Magnetic moments of La2Mn5B2 (R-3m)

The starting structure is that of Ce2Ir5B2 (R-3m), with Ir replaced by Mn, and Ce replaced by La.

VASP relaxed the atoms and the lattice in PBE, with PBE PAW potentials (B, Mn_pv, La), a 520 eV cutoff, Gaussian smearing of 0.1 eV and 6×6×6 k-points along the computed cell's own vectors. The spins are collinear and spin–orbit coupling is left out, so no moment has an orbital part. An atom's moment is the part within a sphere round it, so the atoms' moments needn't add up to the cell's. In a test, such moments on V to Ni lay typically 0.2 to 0.4 μB from measured ordered moments. In a test, a search of spin orders like the one below ended with antiparallel spins for three in four known antiferromagnets, and with parallel ones for seven in eight ferromagnets.

Computing times, on virtual CPUs of a shared server
Method | k-points | Work | Runs | Total CPU time
PBE (VASP) | 6×6×6 | 1 cell of 18 atoms, relaxed | 6 | 9.3 h
A total includes any relaxation, mostly from another method's geometry, and further runs for band edges, spin states, other properties or references, whose cells and meshes can differ.

The PBE formation energy is against the pure elements, each relaxed by the same method, and has no fitted corrections. In a test on known compounds, such values lay typically 0.05 eV per atom from measured enthalpies, and over 0.18 in one case of ten. It doesn't show whether the crystal is stable against other compounds.

The crystal is trigonal, R-3m (No. 166, hexagonal axes), with a = 5.357 Å, c = 31.545 Å. These and the sites are of the conventional cell, and the computed one has 18 atoms.

Element | Site | Position | Spin moment in PBE (μB)
B | 6c | 0, 0, 0.3806 | −0.15
B | 6c | 0, 0, 0.2842 | −0.14
Mn | 18h | 0.0118, 0.5059, 0.0945 | 2.17
Mn | 9e | 0, 1/2, 0 | 2.07
Mn | 3b | 0, 0, 1/2 | 2.52
La | 6c | 0, 0, 0.1510 | −0.24
La | 6c | 0, 0, 0.0496 | −0.07

Property | Method and value
Net spin moment of the 18-atom cell | PBE gives 20.68 μB
Formation energy | PBE gives −0.052 eV/atom
Volume | PBE gives 14.52 Å³ per atom

In PBE the state given has parallel spins, and no gap or one of under 0.1 eV. Its spins started with sizes of 4 μB on Mn. The crystal was first relaxed from a start with parallel spins, and two other patterns of signs were then tried at that geometry. The first state is the one given. The nearest other had antiparallel spins that don't cancel, with a net moment of 8.76 μB for this cell, and lay 66 meV per atom of Mn above it. An order that wasn't tried may lie lower. The relaxation kept the symmetry of the atoms and their starting spins. Any distortions of under 0.02 Å were then averaged out.